Relaxed structures: RuPtNi3Al5

In RuPtNi3Al5, every Pt atom was replaced by Rh or Ir. Each began in the structure of RuPtNi3Al5, and the atoms and the lattice relaxed within its symmetry.

RuPtNi3Al5 (P4mm), relaxed in PBEsol (VASP):
{"group": "P4mm", "cell": {"a": 2.954, "c": 14.401}, "sites": [["Al", "1b", 0.5, 0.5, 0.1138], ["Al", "1b", 0.5, 0.5, 0.3053], ["Al", "1b", 0.5, 0.5, 0.4982], ["Al", "1b", 0.5, 0.5, 0.6927], ["Al", "1b", 0.5, 0.5, 0.8895], ["Ni", "1a", 0, 0, 0.208], ["Ni", "1a", 0, 0, 0.4035], ["Ni", "1a", 0, 0, 0.5933], ["Pt", "1a", 0, 0, 0.0036], ["Ru", "1a", 0, 0, 0.792]]}

RuPtNi3Al5 (P4mm), relaxed in MS1 (VASP):
{"group": "P4mm", "cell": {"a": 2.956, "c": 14.38}, "sites": [["Al", "1b", 0.5, 0.5, 0.1128], ["Al", "1b", 0.5, 0.5, 0.3051], ["Al", "1b", 0.5, 0.5, 0.4984], ["Al", "1b", 0.5, 0.5, 0.6928], ["Al", "1b", 0.5, 0.5, 0.8899], ["Ni", "1a", 0, 0, 0.2081], ["Ni", "1a", 0, 0, 0.4042], ["Ni", "1a", 0, 0, 0.5936], ["Pt", "1a", 0, 0, 0.003], ["Ru", "1a", 0, 0, 0.792]]}

RuRhNi3Al5 (P4mm), relaxed in PBEsol (VASP):
{"group": "P4mm", "cell": {"a": 2.931, "c": 14.366}, "sites": [["Al", "1b", 0.5, 0.5, 0.1085], ["Al", "1b", 0.5, 0.5, 0.3032], ["Al", "1b", 0.5, 0.5, 0.4974], ["Al", "1b", 0.5, 0.5, 0.6939], ["Al", "1b", 0.5, 0.5, 0.8967], ["Ni", "1a", 0, 0, 0.2061], ["Ni", "1a", 0, 0, 0.4008], ["Ni", "1a", 0, 0, 0.5936], ["Rh", "1a", 0, 0, 0.0055], ["Ru", "1a", 0, 0, 0.7944]]}

RuRhNi3Al5 (P4mm), relaxed in MS1 (VASP):
{"group": "P4mm", "cell": {"a": 2.945, "c": 14.259}, "sites": [["Al", "1b", 0.5, 0.5, 0.1085], ["Al", "1b", 0.5, 0.5, 0.303], ["Al", "1b", 0.5, 0.5, 0.4977], ["Al", "1b", 0.5, 0.5, 0.6944], ["Al", "1b", 0.5, 0.5, 0.8961], ["Ni", "1a", 0, 0, 0.206], ["Ni", "1a", 0, 0, 0.4005], ["Ni", "1a", 0, 0, 0.5938], ["Rh", "1a", 0, 0, 0.0057], ["Ru", "1a", 0, 0, 0.7942]]}

RuIrNi3Al5 (P4mm), relaxed in PBEsol (VASP):
{"group": "P4mm", "cell": {"a": 2.935, "c": 14.387}, "sites": [["Al", "1b", 0.5, 0.5, 0.1097], ["Al", "1b", 0.5, 0.5, 0.3037], ["Al", "1b", 0.5, 0.5, 0.4974], ["Al", "1b", 0.5, 0.5, 0.6933], ["Al", "1b", 0.5, 0.5, 0.8956], ["Ir", "1a", 0, 0, 0.0054], ["Ni", "1a", 0, 0, 0.2069], ["Ni", "1a", 0, 0, 0.4012], ["Ni", "1a", 0, 0, 0.5935], ["Ru", "1a", 0, 0, 0.7934]]}

RuIrNi3Al5 (P4mm), relaxed in MS1 (VASP):
{"group": "P4mm", "cell": {"a": 2.949, "c": 14.256}, "sites": [["Al", "1b", 0.5, 0.5, 0.1095], ["Al", "1b", 0.5, 0.5, 0.3034], ["Al", "1b", 0.5, 0.5, 0.4975], ["Al", "1b", 0.5, 0.5, 0.6938], ["Al", "1b", 0.5, 0.5, 0.8956], ["Ir", "1a", 0, 0, 0.0058], ["Ni", "1a", 0, 0, 0.2072], ["Ni", "1a", 0, 0, 0.4004], ["Ni", "1a", 0, 0, 0.5933], ["Ru", "1a", 0, 0, 0.7935]]}
